Trigonal Ti4Ru from first principles

Ti4Ru was modelled from V4Ru (R-3m) by replacing V by Ti.

Method
We optimised the atoms and lattice with plane-wave r2SCAN in our DFT code, keeping the symmetry. For comparison we relaxed it with the hybrid HSE06 (our DFT code).

Computing times, on virtual CPUs of a shared AMD EPYC server
Method | k-points | One run
r2SCAN (our DFT code) | 10×10×10 | 35 s on 1 CPU
TPSS (VASP) | 10×10×10 | not given
mBEEF (VASP) | 10×10×10 | not given
HSE06 (our DFT code) | 8×8×8 | 35 s on 4 CPUs
HISS (our DFT code) | 8×8×8 | 34 s on 4 CPUs
One run is the wall time to compute the 5-atom cell from scratch, at fixed geometry with those k-points, plus any analysis of its bands, orbitals and charges, which differs between methods.

The plasma energy is the unscreened one, from the bands' slopes on the Fermi surface, which was sampled on a fine grid of its own, and not on the k-mesh. It is not the plasmon's energy, which is shifted by transitions between bands. Among metals that have been measured, Drude fits to optical data mostly come within 10% of such values for simple and noble metals. They are up to about 40% lower for transition metals and their compounds, and lower still for strongly correlated ones. The mean over directions is a root mean square. The resistivity is only the part that phonons cause in a perfect, ordered crystal, by the Boltzmann equation with harmonic phonons and no thermal expansion. In tests, half of 74 compounds measured 1.1 to 2 times r2SCAN's value, or 1.2 to 2.1 times PBEsol's, in part from their defects. A quarter measured more, carbides often several times as much, and a few about a third less than was computed. The mean over directions is the inverse of the mean conductivity, and is near a polycrystal's value. HSE06 tends to make a metal's bands too wide and its moments too large, so a GGA is often nearer to measurement.

Properties
Method | Formation energy (eV/atom) | Volume per atom (Å³) | Resistivity from phonons at 300 K (mean over directions), in μΩ cm | Drude plasma energy (mean over directions), in eV
r2SCAN | −0.362 | 15.93 | 46.1 | 3.39
HSE06 | −0.411 | 15.87 | n/a | n/a

It has no band gap in r2SCAN, and the states at the Fermi level are mainly Ti d. It has none in HSE06 or HISS either.

Stability
At 0 K, r2SCAN finds no imaginary vibration in a supercell of 320 atoms.

Structure
Trigonal, R-3m (No. 166, hexagonal axes), with a = 4.462 Å, c = 13.861 Å
Ti 6c (0, 0, 0.1815), 6c (0, 0, 0.3974)
Ru 3a (0, 0, 0)